Relaxed structures: TaMoRuCo5

In TaMoRuCo5, every Co atom was replaced by Ni, Rh or Ir. Each began in the structure of TaMoRuCo5, and the atoms and the lattice relaxed within its symmetry.

TaMoRuCo5 (Pmm2), relaxed in PBEsol (GPAW):
{"group": "Pmm2", "cell": {"a": 3.61, "b": 3.631, "c": 7.242}, "sites": [["Co", "1b", 0, 0.5, 0.2577], ["Co", "1b", 0, 0.5, 0.7436], ["Co", "1c", 0.5, 0, 0.7444], ["Co", "1d", 0.5, 0.5, 0.5064], ["Co", "1d", 0.5, 0.5, 0.9935], ["Mo", "1a", 0, 0, 0.5051], ["Ru", "1c", 0.5, 0, 0.2563], ["Ta", "1a", 0, 0, 0.9931]]}

TaMoRuNi5 (Pmm2), relaxed in PBEsol (GPAW):
{"group": "Pmm2", "cell": {"a": 3.622, "b": 3.715, "c": 7.232}, "sites": [["Mo", "1a", 0, 0, 0.4993], ["Ni", "1b", 0, 0.5, 0.252], ["Ni", "1b", 0, 0.5, 0.7455], ["Ni", "1c", 0.5, 0, 0.7476], ["Ni", "1d", 0.5, 0.5, 0.5067], ["Ni", "1d", 0.5, 0.5, 0.9948], ["Ru", "1c", 0.5, 0, 0.2566], ["Ta", "1a", 0, 0, 0.9975]]}

TaMoRuRh5 (Pmm2), relaxed in PBEsol (GPAW):
{"group": "Pmm2", "cell": {"a": 3.82, "b": 3.861, "c": 7.651}, "sites": [["Mo", "1a", 0, 0, 0.4943], ["Rh", "1b", 0, 0.5, 0.255], ["Rh", "1b", 0, 0.5, 0.7461], ["Rh", "1c", 0.5, 0, 0.7472], ["Rh", "1d", 0.5, 0.5, 0.0007], ["Rh", "1d", 0.5, 0.5, 0.4993], ["Ru", "1c", 0.5, 0, 0.258], ["Ta", "1a", 0, 0, 0.9995]]}

TaMoRuIr5 (Pmm2), relaxed in PBEsol (GPAW):
{"group": "Pmm2", "cell": {"a": 3.849, "b": 3.873, "c": 7.712}, "sites": [["Ir", "1b", 0, 0.5, 0.2547], ["Ir", "1b", 0, 0.5, 0.7463], ["Ir", "1c", 0.5, 0, 0.7469], ["Ir", "1d", 0.5, 0.5, 0.0005], ["Ir", "1d", 0.5, 0.5, 0.4992], ["Mo", "1a", 0, 0, 0.4948], ["Ru", "1c", 0.5, 0, 0.2568], ["Ta", "1a", 0, 0, 0.0009]]}

TaMoRuRh5 (Pmm2), held on the lattice of TaMoRuCo5, relaxed in r2SCAN (VASP):
{"group": "Pmm2", "cell": {"a": 3.617, "b": 3.648, "c": 7.256}, "sites": [["Mo", "1a", 0, 0, 0.497], ["Rh", "1b", 0, 0.5, 0.2535], ["Rh", "1b", 0, 0.5, 0.7468], ["Rh", "1c", 0.5, 0, 0.7473], ["Rh", "1d", 0.5, 0.5, 0.4998], ["Rh", "1d", 0.5, 0.5, 0], ["Ru", "1c", 0.5, 0, 0.2552], ["Ta", "1a", 0, 0, 0.0004]]}

TaMoRuRh5 (Pmm2), held on the lattice of TaMoRuCo5, relaxed in PBEsol (GPAW):
{"group": "Pmm2", "cell": {"a": 3.61, "b": 3.631, "c": 7.242}, "sites": [["Mo", "1a", 0, 0, 0.4969], ["Rh", "1b", 0, 0.5, 0.2536], ["Rh", "1b", 0, 0.5, 0.7466], ["Rh", "1c", 0.5, 0, 0.7472], ["Rh", "1d", 0.5, 0.5, 0.0001], ["Rh", "1d", 0.5, 0.5, 0.4997], ["Ru", "1c", 0.5, 0, 0.2552], ["Ta", "1a", 0, 0, 0.0007]]}
